Computed properties of TaNbAsP (Imm2)

The starting structure is that of TaAs (I4_1md), with 1/2 of the Ta replaced by Nb and 1/2 of the As replaced by P in one ordered arrangement.

Method
GPAW relaxed the cell in PBE, with GPAW's PBE PAW data sets, plane waves to 450 eV, Gaussian smearing of 0.1 eV. A copy was also relaxed with the machine-learned potential PET-OMat-S.

Computing times, on virtual CPUs of a shared server
Method | k-points | One run
PBE (GPAW) | 10×10×10 | 2.1 min on 2 CPUs
PET-OMat-S | n/a | under 1 s on 1 CPU
One run is the wall time to compute the 4-atom cell from scratch, at fixed geometry with those k-points, plus any analysis of its bands, orbitals and charges, which differs between methods.

The density of states is a broadened average over interpolated bands, and can be 20% or more from the value at the Fermi level itself. The formation energy's elemental references include orthorhombic P. The Fermi velocity is from interpolated bands, which at times puts it 10 to 20% too low.

Structure
The crystal is orthorhombic (Imm2). Its primitive cell in extended XYZ format, in Å:
4
Lattice="-3.3897 0 0 0 3.4168 0 1.6948 -1.7084 -5.8046" pbc="T T T"
P 0 1.708 -1.944
As -1.695 1.708 -4.84
Nb -1.695 0 -2.847
Ta -1.695 1.708 -0.06

Properties
Property | PBE | PET-OMat-S
Formation energy (eV/atom) | −0.801 | −0.764
Volume per atom (Å³) | 16.81 | 16.90
Bulk modulus (GPa) | n/a | 181
Density of states at E_F (states/eV per atom) | 0.18 | n/a
Highest phonon at Γ (cm⁻¹) | n/a | 368
Mean Fermi velocity (10⁵ m/s) | 3.1 | n/a

It has no band gap in PBE, and the states at the Fermi level are mainly Nb d and Ta d. With 13×13×13 k-points in place of 10×10×10, PBE gives a mean Fermi velocity of 3.4 × 10⁵ m/s.

Stability
At 0 K, PBE in the program VASP finds no imaginary vibration at the zone centre.